Relaxed structures: InGa2Al3N6

In InGa2Al3N6, one N atom in 12 (next to 1 Al, 1 Ga and 2 In) was replaced by As or Se. All runs used one cell of 24 atoms, in which the atoms and the lattice relaxed.

As substituting for N (next to 1 Al, 1 Ga and 2 In) in InGa2Al3N6 (Pm), 1 in 12, relaxed in r2SCAN:
24
Lattice="0 6.4823 0 -5.6613 3.2412 -0.0315 0.0446 3.2412 8.0272" pbc="T T T"
Al -0.012 6.482 0.051
N -0.784 1.627 0.73
N -3.95 3.241 0.745
N -0.784 4.856 0.73
As -3.842 6.482 0.837
Al -0.896 1.631 2.657
Al -0.896 4.852 2.657
Ga -3.776 9.724 2.698
Ga -3.727 6.482 3.077
N -1.809 3.241 3.277
N -1.735 6.482 3.333
N -4.779 4.834 3.43
N -4.779 8.13 3.43
Al -1.847 3.241 5.209
Al -1.812 6.482 5.198
Ga -4.757 8.121 5.372
Ga -4.757 11.326 5.372
N -2.762 4.884 5.697
N -2.762 8.081 5.697
N -0.056 3.241 6.1
N -0.093 6.482 6.075
In -2.654 5.018 7.831
In -2.654 7.947 7.831
Al -0.156 6.482 7.977

As substituting for N (next to 1 Al, 1 Ga and 2 In) in InGa2Al3N6 (Pm), 1 in 12, relaxed in PBEsol:
24
Lattice="0 6.4809 0 -5.6556 3.2405 -0.0349 0.0493 3.2405 8.0358" pbc="T T T"
Al -0.014 6.481 0.044
N -0.785 1.624 0.726
N -3.943 3.24 0.745
N -0.785 4.857 0.726
As -3.85 6.481 0.852
Al -0.891 1.632 2.656
Al -0.891 4.849 2.656
Ga -3.766 9.721 2.699
Ga -3.714 6.481 3.097
N -1.807 3.24 3.278
N -1.727 6.481 3.335
N -4.767 4.832 3.431
N -4.767 8.13 3.431
Al -1.841 3.24 5.214
Al -1.804 6.481 5.207
Ga -4.748 8.119 5.376
Ga -4.748 11.323 5.376
N -2.76 4.882 5.702
N -2.76 8.08 5.702
N -0.05 3.24 6.102
N -0.083 6.481 6.078
In -2.65 5.012 7.835
In -2.65 7.95 7.835
Al -0.162 6.481 7.977

Se substituting for N (next to 1 Al, 1 Ga and 2 In) in InGa2Al3N6 (Pm), 1 in 12, relaxed in r2SCAN:
24
Lattice="0 6.4754 0 -5.6662 3.2377 -0.0175 0.0247 3.2377 8.0445" pbc="T T T"
Al -0.01 6.475 0.077
N -0.772 1.593 0.768
N -3.987 3.238 0.813
N -0.772 4.882 0.768
Se -3.854 6.475 0.789
Al -0.904 1.622 2.672
Al -0.904 4.853 2.672
Ga -3.791 9.713 2.733
Ga -3.745 6.475 3.124
N -1.811 3.238 3.28
N -4.788 4.849 3.433
N -1.774 6.475 3.355
N -4.788 8.102 3.433
Al -1.858 3.238 5.21
Al -1.829 6.475 5.257
Ga -4.76 8.11 5.387
Ga -4.76 11.316 5.387
N -2.787 4.844 5.696
N -2.787 8.107 5.696
N -0.061 3.238 6.121
N -0.059 6.475 6.068
In -2.641 5.099 7.826
In -2.641 7.852 7.826
Al -0.282 6.475 7.97

Se substituting for N (next to 1 Al, 1 Ga and 2 In) in InGa2Al3N6 (Pm), 1 in 12, relaxed in PBEsol:
24
Lattice="0 6.4781 0 -5.6622 3.2391 -0.0194 0.0274 3.2391 8.048" pbc="T T T"
Al -0.011 6.478 0.068
N -0.774 1.595 0.761
N -3.978 3.239 0.809
N -0.774 4.883 0.761
Se -3.856 6.478 0.806
Al -0.902 1.623 2.67
Al -0.902 4.855 2.67
Ga -3.785 9.717 2.733
Ga -3.738 6.478 3.142
N -1.811 3.239 3.278
N -4.781 4.849 3.433
N -1.769 6.478 3.354
N -4.781 8.108 3.433
Al -1.852 3.239 5.212
Al -1.824 6.478 5.259
Ga -4.755 8.113 5.389
Ga -4.755 11.321 5.389
N -2.785 4.847 5.7
N -2.785 8.109 5.7
N -0.058 3.239 6.12
N -0.054 6.478 6.07
In -2.642 5.093 7.828
In -2.642 7.863 7.828
Al -0.277 6.478 7.969
